Relaxed structures: Cu2CdGeS4

Biaxial strain was applied to Cu2CdGeS4 in the (010) plane. Positive strain is tensile. The atoms and the rest of the lattice relaxed, so that the only stress is the imposed one.

Cu2CdGeS4 (Pmn21), relaxed in LDA (SIESTA):
{"group": "Pmn2_1", "cell": {"a": 7.603, "b": 6.456, "c": 6.216}, "sites": [["Cd", "2a", 0, 0.6581, 0.5068], ["Cu", "4b", 0.2489, 0.8273, 0.0051], ["Ge", "2a", 0, 0.324, 0.0093], ["S", "2a", 0, 0.2957, 0.6462], ["S", "2a", 0, 0.6622, 0.1048], ["S", "4b", 0.2344, 0.1521, 0.1438]]}

Cu2CdGeS4 (Pmn21), -1% biaxial strain in the (010) plane, relaxed in HSE06 (VASP):
{"group": "Pmn2_1", "cell": {"a": 7.659, "b": 6.645, "c": 6.253}, "sites": [["Cd", "2a", 0, 0.6558, 0.5111], ["Cu", "4b", 0.2475, 0.8258, 0.0053], ["Ge", "2a", 0, 0.3207, 0.0096], ["S", "2a", 0, 0.2996, 0.6543], ["S", "2a", 0, 0.6443, 0.1049], ["S", "4b", 0.2297, 0.155, 0.1372]]}

Cu2CdGeS4 (Pmn21), -1% biaxial strain in the (010) plane, relaxed in PBEsol (VASP):
{"group": "Pmn2_1", "cell": {"a": 7.568, "b": 6.557, "c": 6.188}, "sites": [["Cd", "2a", 0, 0.6556, 0.5089], ["Cu", "4b", 0.2478, 0.8289, 0.0058], ["Ge", "2a", 0, 0.3225, 0.01], ["S", "2a", 0, 0.2958, 0.6479], ["S", "2a", 0, 0.6551, 0.1024], ["S", "4b", 0.2327, 0.1508, 0.1422]]}

Cu2CdGeS4 (Pmn21), -1% biaxial strain in the (010) plane, relaxed in r2SCAN (VASP):
{"group": "Pmn2_1", "cell": {"a": 7.624, "b": 6.601, "c": 6.231}, "sites": [["Cd", "2a", 0, 0.6564, 0.5095], ["Cu", "4b", 0.2474, 0.8276, 0.0055], ["Ge", "2a", 0, 0.3209, 0.0096], ["S", "2a", 0, 0.2963, 0.6509], ["S", "2a", 0, 0.6502, 0.1021], ["S", "4b", 0.2308, 0.152, 0.141]]}

Cu2CdGeS4 (Pmn21), -0.5% biaxial strain in the (010) plane, relaxed in HSE06 (VASP):
{"group": "Pmn2_1", "cell": {"a": 7.698, "b": 6.612, "c": 6.285}, "sites": [["Cd", "2a", 0, 0.6565, 0.5097], ["Cu", "4b", 0.2483, 0.8259, 0.0052], ["Ge", "2a", 0, 0.3214, 0.0094], ["S", "2a", 0, 0.299, 0.6553], ["S", "2a", 0, 0.6465, 0.1047], ["S", "4b", 0.2293, 0.1564, 0.1378]]}

Cu2CdGeS4 (Pmn21), -0.5% biaxial strain in the (010) plane, relaxed in PBEsol (VASP):
{"group": "Pmn2_1", "cell": {"a": 7.606, "b": 6.524, "c": 6.219}, "sites": [["Cd", "2a", 0, 0.6561, 0.5077], ["Cu", "4b", 0.2485, 0.8285, 0.0055], ["Ge", "2a", 0, 0.3229, 0.0098], ["S", "2a", 0, 0.2948, 0.6488], ["S", "2a", 0, 0.657, 0.1024], ["S", "4b", 0.2324, 0.1521, 0.1427]]}

Cu2CdGeS4 (Pmn21), -0.5% biaxial strain in the (010) plane, relaxed in r2SCAN (VASP):
{"group": "Pmn2_1", "cell": {"a": 7.662, "b": 6.569, "c": 6.263}, "sites": [["Cd", "2a", 0, 0.6564, 0.5085], ["Cu", "4b", 0.2479, 0.8278, 0.0049], ["Ge", "2a", 0, 0.3217, 0.0095], ["S", "2a", 0, 0.295, 0.6521], ["S", "2a", 0, 0.6524, 0.1023], ["S", "4b", 0.2305, 0.1536, 0.1414]]}

Cu2CdGeS4 (Pmn21), +0.5% biaxial strain in the (010) plane, relaxed in HSE06 (VASP):
{"group": "Pmn2_1", "cell": {"a": 7.775, "b": 6.549, "c": 6.348}, "sites": [["Cd", "2a", 0, 0.6575, 0.5072], ["Cu", "4b", 0.2494, 0.8255, 0.0048], ["Ge", "2a", 0, 0.3224, 0.0091], ["S", "2a", 0, 0.2974, 0.6574], ["S", "2a", 0, 0.6504, 0.1044], ["S", "4b", 0.2286, 0.159, 0.1386]]}

Cu2CdGeS4 (Pmn21), +0.5% biaxial strain in the (010) plane, relaxed in PBEsol (VASP):
{"group": "Pmn2_1", "cell": {"a": 7.683, "b": 6.46, "c": 6.282}, "sites": [["Cd", "2a", 0, 0.6571, 0.5052], ["Cu", "4b", 0.2496, 0.8279, 0.0049], ["Ge", "2a", 0, 0.3235, 0.0093], ["S", "2a", 0, 0.2929, 0.6506], ["S", "2a", 0, 0.6608, 0.1022], ["S", "4b", 0.2318, 0.1547, 0.1439]]}

Cu2CdGeS4 (Pmn21), +0.5% biaxial strain in the (010) plane, relaxed in r2SCAN (VASP):
{"group": "Pmn2_1", "cell": {"a": 7.739, "b": 6.506, "c": 6.326}, "sites": [["Cd", "2a", 0, 0.6576, 0.5056], ["Cu", "4b", 0.2496, 0.8281, 0.0047], ["Ge", "2a", 0, 0.3229, 0.0091], ["S", "2a", 0, 0.2935, 0.654], ["S", "2a", 0, 0.6567, 0.1017], ["S", "4b", 0.2298, 0.1566, 0.1426]]}

Cu2CdGeS4 (Pmn21), +1% biaxial strain in the (010) plane, relaxed in HSE06 (VASP):
{"group": "Pmn2_1", "cell": {"a": 7.814, "b": 6.521, "c": 6.38}, "sites": [["Cd", "2a", 0, 0.6575, 0.5062], ["Cu", "4b", 0.2499, 0.8252, 0.0046], ["Ge", "2a", 0, 0.3228, 0.009], ["S", "2a", 0, 0.2964, 0.6585], ["S", "2a", 0, 0.6521, 0.1045], ["S", "4b", 0.2282, 0.1604, 0.1389]]}

Cu2CdGeS4 (Pmn21), +1% biaxial strain in the (010) plane, relaxed in PBEsol (VASP):
{"group": "Pmn2_1", "cell": {"a": 7.721, "b": 6.43, "c": 6.313}, "sites": [["Cd", "2a", 0, 0.6575, 0.5041], ["Cu", "4b", 0.25, 0.1722, 0.5047], ["Ge", "2a", 0, 0.3238, 0.0091], ["S", "2a", 0, 0.2919, 0.6514], ["S", "2a", 0, 0.6626, 0.1022], ["S", "4b", 0.2316, 0.156, 0.1444]]}

Cu2CdGeS4 (Pmn21), +1% biaxial strain in the (010) plane, relaxed in r2SCAN (VASP):
{"group": "Pmn2_1", "cell": {"a": 7.778, "b": 6.475, "c": 6.357}, "sites": [["Cd", "2a", 0, 0.6585, 0.5042], ["Cu", "4b", 0.2496, 0.1726, 0.5046], ["Ge", "2a", 0, 0.3231, 0.009], ["S", "2a", 0, 0.293, 0.6549], ["S", "2a", 0, 0.6585, 0.1015], ["S", "4b", 0.2295, 0.1578, 0.1431]]}

Cu2CdGeS4 (Pmn21), +1% biaxial strain in the (010) plane, relaxed in LDA (SIESTA):
{"group": "Pmn2_1", "cell": {"a": 7.679, "b": 6.391, "c": 6.278}, "sites": [["Cd", "2a", 0, 0.659, 0.5042], ["Cu", "4b", 0.2498, 0.1726, 0.5048], ["Ge", "2a", 0, 0.3252, 0.0088], ["S", "2a", 0, 0.2936, 0.6479], ["S", "2a", 0, 0.6665, 0.1044], ["S", "4b", 0.2339, 0.1552, 0.1451]]}

Cu2CdGeS4 (Pmn21), +1% biaxial strain in the (010) plane, other dimensions held, relaxed in HSE06 (VASP):
{"group": "Pmn2_1", "cell": {"a": 7.814, "b": 6.579, "c": 6.38}, "sites": [["Cd", "2a", 0, 0.6572, 0.5071], ["Cu", "4b", 0.2496, 0.8258, 0.005], ["Ge", "2a", 0, 0.3224, 0.009], ["S", "2a", 0, 0.2977, 0.658], ["S", "2a", 0, 0.6497, 0.1045], ["S", "4b", 0.2283, 0.1597, 0.1382]]}

Cu2CdGeS4 (Pmn21), +1% biaxial strain in the (010) plane, other dimensions held, relaxed in PBEsol (VASP):
{"group": "Pmn2_1", "cell": {"a": 7.721, "b": 6.492, "c": 6.313}, "sites": [["Cd", "2a", 0, 0.6572, 0.5051], ["Cu", "4b", 0.2497, 0.8285, 0.0052], ["Ge", "2a", 0, 0.3235, 0.0092], ["S", "2a", 0, 0.2932, 0.6507], ["S", "2a", 0, 0.6604, 0.1021], ["S", "4b", 0.2316, 0.155, 0.1437]]}

Cu2CdGeS4 (Pmn21), +1% biaxial strain in the (010) plane, other dimensions held, relaxed in r2SCAN (VASP):
{"group": "Pmn2_1", "cell": {"a": 7.778, "b": 6.537, "c": 6.357}, "sites": [["Cd", "2a", 0, 0.6576, 0.5055], ["Cu", "4b", 0.2498, 0.8284, 0.005], ["Ge", "2a", 0, 0.323, 0.009], ["S", "2a", 0, 0.294, 0.6543], ["S", "2a", 0, 0.6563, 0.1016], ["S", "4b", 0.2296, 0.1571, 0.1423]]}
